Computed properties of As3GaN4 (P-4m2)

As3GaN4 was derived from In3GaN4 (P-4m2; itself made from InN by substitution) by replacing In by As.

Structure relaxed by r2SCAN in the program VASP. Relaxed separately: PBEsol (VASP) and LAK (VASP).

Computing times, on virtual CPUs of a shared Intel Xeon server
Method | k-points | One run
r2SCAN (VASP) | 11×11×4 | 3.2 min on 1 CPU
PBEsol (VASP) | 11×11×4 | 81 s on 1 CPU
LAK (VASP) | 11×11×4 | 2.6 min on 2 CPUs
One run is the wall time to compute the 8-atom cell from scratch, at fixed geometry with those k-points, plus any analysis of its bands, orbitals and charges, which differs between methods.

A machine-learned potential finds that this structure, once disturbed, distorts and gains at least 287 meV per atom. The density of states is a broadened average over interpolated bands, and can be 20% or more from the value at the Fermi level itself.

data_As3GaN4
_symmetry_space_group_name_H-M 'P-4m2'
_symmetry_Int_Tables_number 115
_cell_length_a 3.252
_cell_length_b 3.252
_cell_length_c 10.482
_cell_angle_alpha 90
_cell_angle_beta 90
_cell_angle_gamma 90
loop_
_atom_site_label
_atom_site_fract_x
_atom_site_fract_y
_atom_site_fract_z
N1 0 0.5 0.1053
N2 0.5 0 0.3022
Ga1 0.5 0.5 0
As1 0 0 0.2221
As2 0.5 0.5 0.5

Formation energy (eV/atom): r2SCAN gives 0.688, PBEsol gives 0.595, LAK gives 0.709
Volume per atom (Å³): r2SCAN gives 13.86, PBEsol gives 13.62, LAK gives 14.61
Density of states at E_F (states/eV per atom): r2SCAN gives 0.30, PBEsol gives 0.36, LAK gives 0.27

It has no band gap in r2SCAN, and the states at the Fermi level are mainly As p and N p. With 15×15×5 k-points in place of 11×11×4, r2SCAN gives a density of states at E_F of 0.26 states/eV per atom. The machine-learned potential MACE-MPA-0 has no result, as it relaxes the crystal to another structure.

At 0 K, PBEsol finds it unstable, with imaginary vibration at the zone centre (down to 145i cm⁻¹). In r2SCAN it is unstable against its elements.